Relaxed structures: ZrMoSi

In ZrMoSi, a fraction x of the Si atoms was replaced by Ge. Every composition used one cell of 12 atoms with 4 of these sites, and the atoms and the lattice relaxed.

ZrMoSi (Pnma), relaxed in r2SCAN:
{"group": "Pnma", "cell": {"a": 6.988, "b": 3.522, "c": 8.22}, "sites": [["Mo", "4c", 0.1308, 0.25, 0.4392], ["Si", "4c", 0.2434, 0.75, 0.6371], ["Zr", "4c", 0.0435, 0.25, 0.8323]]}

ZrMoSi (Pnma), relaxed in PBEsol:
{"group": "Pnma", "cell": {"a": 6.942, "b": 3.491, "c": 8.172}, "sites": [["Mo", "4c", 0.1303, 0.25, 0.4389], ["Si", "4c", 0.2439, 0.75, 0.6377], ["Zr", "4c", 0.0436, 0.25, 0.8326]]}

Zr4Mo4Si3Ge (Pm), relaxed in PBEsol:
{"group": "Pm", "cell": {"a": 6.955, "b": 3.501, "c": 8.202, "beta": 90.21}, "sites": [["Ge", "1b", 0.7535, 0.5, 0.6383], ["Mo", "1a", 0.3697, 0, 0.0614], ["Mo", "1a", 0.8735, 0, 0.4359], ["Mo", "1b", 0.1324, 0.5, 0.5599], ["Mo", "1b", 0.6288, 0.5, 0.9417], ["Si", "1a", 0.2452, 0, 0.3614], ["Si", "1a", 0.7446, 0, 0.1379], ["Si", "1b", 0.2556, 0.5, 0.8626], ["Zr", "1a", 0.4508, 0, 0.6677], ["Zr", "1a", 0.9581, 0, 0.8354], ["Zr", "1b", 0.0439, 0.5, 0.1674], ["Zr", "1b", 0.5438, 0.5, 0.3304]]}

Zr2Mo2SiGe (P21/m), relaxed in PBEsol:
{"group": "P2_1/m", "cell": {"a": 6.97, "b": 3.51, "c": 8.233, "beta": 90.46}, "sites": [["Ge", "2e", 0.2479, 0.25, 0.361], ["Mo", "2e", 0.1287, 0.75, 0.5631], ["Mo", "2e", 0.3714, 0.25, 0.0588], ["Si", "2e", 0.2547, 0.75, 0.8626], ["Zr", "2e", 0.0422, 0.75, 0.1647], ["Zr", "2e", 0.4503, 0.25, 0.6702]]}

Zr4Mo4SiGe3 (Pm), relaxed in PBEsol:
{"group": "Pm", "cell": {"a": 6.981, "b": 3.521, "c": 8.262, "beta": 90.25}, "sites": [["Ge", "1a", 0.2484, 0, 0.3611], ["Ge", "1a", 0.748, 0, 0.1382], ["Ge", "1b", 0.7513, 0.5, 0.6395], ["Mo", "1a", 0.369, 0, 0.0573], ["Mo", "1a", 0.8729, 0, 0.4401], ["Mo", "1b", 0.1286, 0.5, 0.5632], ["Mo", "1b", 0.6244, 0.5, 0.9385], ["Si", "1b", 0.2534, 0.5, 0.8615], ["Zr", "1a", 0.4499, 0, 0.6701], ["Zr", "1a", 0.9579, 0, 0.8331], ["Zr", "1b", 0.0481, 0.5, 0.1644], ["Zr", "1b", 0.5481, 0.5, 0.333]]}

ZrMoGe (Pnma), relaxed in r2SCAN:
{"group": "Pnma", "cell": {"a": 7.035, "b": 3.57, "c": 8.344}, "sites": [["Ge", "4c", 0.2493, 0.75, 0.6387], ["Mo", "4c", 0.1274, 0.25, 0.4402], ["Zr", "4c", 0.0487, 0.25, 0.8327]]}

ZrMoGe (Pnma), relaxed in PBEsol:
{"group": "Pnma", "cell": {"a": 6.993, "b": 3.532, "c": 8.291}, "sites": [["Ge", "4c", 0.2494, 0.75, 0.6391], ["Mo", "4c", 0.1269, 0.25, 0.4398], ["Zr", "4c", 0.0484, 0.25, 0.833]]}
